Trigonal Sr2FeAgO6 from first principles

This crystal was modelled from Sr2FeAuO6 (R-3) by replacing Au by Ag.

PBEsol: plane-wave DFT (our DFT code), gave the structure
HSE06: hybrid DFT (our DFT code), relaxed for itself
r2SCAN+SOC: meta-GGA DFT (VASP), at the PBEsol geometry

Computing times, on virtual CPUs of a shared AMD EPYC server
Method | k-points | One run
PBEsol (our DFT code) | 7×7×7 | 56 s on 1 CPU
MVS (VASP) | 7×7×7 | not given
r2SCAN+SOC (VASP) | 7×7×7 | not given
HSE06 (our DFT code) | 7×7×7 | 68 s on 8 CPUs
PBEsol+DMFT (w2dynamics) | 8×8×8 | not given
One run is the wall time to compute the 10-atom cell from scratch, at fixed geometry with those k-points, plus any analysis of its bands, orbitals and charges, which differs between methods. DMFT's k-points and times are for primitive cells, which can have fewer atoms, and one run covers its bands and all the iterations of its loop.

HSE06 tends to make a metal's bands too wide and its moments too large, so a GGA is often nearer to measurement. The density of states is a broadened average over interpolated bands, and can be 20% or more from the value at the Fermi level itself. Bulk Sr2FeAgO6 was computed with parallel spins. At its relaxed geometry under PBEsol, the lower of two antiparallel starts ends within 15 meV per magnetic atom, so the true order is left open.

The crystal is trigonal (R-3). Its primitive cell in fractional coordinates:
a, b, c = 5.469, 5.469, 5.469 Å; α, β, γ = 61.55°, 61.55°, 61.55°
O 0.7712 0.1767 0.2917
O 0.2288 0.8233 0.7083
O 0.2917 0.7712 0.1767
O 0.7083 0.2288 0.8233
O 0.1767 0.2917 0.7712
O 0.8233 0.7083 0.2288
Fe 0 0 0
Sr 0.2487 0.2487 0.2487
Sr 0.7513 0.7513 0.7513
Ag 0.5 0.5 0.5

Property | PBEsol | HSE06 | r2SCAN+SOC
Formation energy (eV/atom) | −1.638 | −1.415 | n/a
Spin moment per atom (μB) | 0.35 | 0.42 | 0.37
Volume per atom (Å³) | 11.97 | 12.07 | n/a
Density of states at E_F (states/eV per atom) | 0.38 | 0.18 | 0.30

It has no band gap in PBEsol, and the states at the Fermi level are mainly O p and Ag d. It has none in HSE06 either. The machine-learned potential MACE-MPA-0 disagrees on the volume per atom, giving 12.97 Å³. r2SCAN in our DFT code has no result, as its electronic state failed the program's own checks. Dynamical mean-field theory (PBEsol+DMFT in w2dynamics; U = 7.2 eV and J = 0.82 eV on Fe d; a static U of 8 eV on O p) describes the paramagnet at 600 K. Such results depend on U and J, and some true Mott insulators stay metals. The paramagnet is a metal whose carriers scatter off the localised d electrons of Fe, so no mass enhancement is given. It has unscreened d moments of up to 3.2 μB.

At 0 K, PBEsol finds it unstable against strain.